Crystal record: Zr3MoCN3 (Amm2)

Zr3MoCN3 was built from Zr3NbCN3 (Amm2; itself made from ZrN by substitution) by replacing Nb by Mo.

We optimised the atoms and lattice with plane-wave r2SCAN in our DFT code, keeping the symmetry. We then ran the hybrid HSE06 (our DFT code) and the hybrid HSE12s+SOC (our DFT code) on the result. For comparison we relaxed it with PBEsol (our DFT code).

Computing times, on virtual CPUs of a shared AMD EPYC server
Method | k-points | One run
r2SCAN (our DFT code) | 12×7×7 | 1.7 min on 1 CPU
PBEsol (our DFT code) | 12×7×7 | 50 s on 1 CPU
rMS-RPBEl (VASP) | 12×7×7 | not given
r2SCAN+SOC (our DFT code) | 12×7×7 | 3.5 min on 8 CPUs
HSE06 (our DFT code) | 10×6×6 | 2.5 min on 4 CPUs
HSE12s+SOC (our DFT code) | 10×6×6 | 6.4 min on 12 CPUs
PBEsol+DMFT (w2dynamics) | 12×8×8 | not given
One run is the wall time to compute the 8-atom cell from scratch, at fixed geometry with those k-points, plus any analysis of its bands, orbitals and charges, which differs between methods. DMFT's k-points and times are for primitive cells, which can have fewer atoms, and one run covers its bands and all the iterations of its loop.

A machine-learned potential finds that this structure, once disturbed, distorts and gains at least 5 meV per atom. The formation energy's elemental references include diamond-cubic C. HSE06 tends to make a metal's bands too wide and its moments too large, so a GGA is often nearer to measurement. HSE12s+SOC tends to make a metal's bands too wide and its moments too large, so a GGA is often nearer to measurement. HSE12s is a refit of the screened hybrid HSE06, with more exact exchange of half the range. The density of states is a broadened average over interpolated bands, and can be 20% or more from the value at the Fermi level itself. A review of the runs doubts the density of states from HSE06 (our DFT code) and HSE12s+SOC (our DFT code), as the k-mesh, or the interpolation on it, may be too coarse.

The crystal is orthorhombic (Amm2). Its primitive cell in extended XYZ format, in Å:
8
Lattice="3.2216 0 0 0 3.2044 4.5704 0 -3.2044 4.5704" pbc="T T T"
C 0 0 9.12
N 0 0 4.591
N 1.611 1.597 2.286
N 1.611 -1.597 2.286
Zr 0 0 6.938
Zr 1.611 -1.609 4.603
Zr 1.611 1.609 4.603
Mo 0 0 2.135

Property | Method and value
Formation energy (eV/atom) | r2SCAN gives −1.361, PBEsol gives −1.331
Volume per atom (Å³) | r2SCAN gives 11.80, PBEsol gives 11.49
Bulk modulus (GPa) | PBEsol gives 271
Density of states at E_F (states/eV per atom) | r2SCAN gives 0.33, HSE06 gives 0.24, PBEsol gives 0.35, HSE12s+SOC gives 0.24
Shear modulus (GPa) | PBEsol gives 167
Debye temperature from elasticity (K) | PBEsol gives 683
Highest phonon at Γ (cm⁻¹) | PBEsol gives 659

It has no band gap in r2SCAN, and the states at the Fermi level are mainly Mo d and Zr d. It has none in HSE06 or HSE12s+SOC either. Dynamical mean-field theory (PBEsol+DMFT in w2dynamics; U = 3.7 eV and J = 0.53 eV on Mo d; a static U of 6 eV on N p) describes the paramagnet at 600 K. Such results depend on U and J, and some true Mott insulators stay metals. The paramagnet is a Fermi liquid. It has a mass enhancement of 1.2 and no large unscreened d moment.

At 0 K, PBEsol finds no imaginary vibration at the zone centre, though the machine-learned potential PET-MAD-S 1.6 finds it unstable, with imaginary vibration in a supercell of 16 atoms (down to 243i cm⁻¹).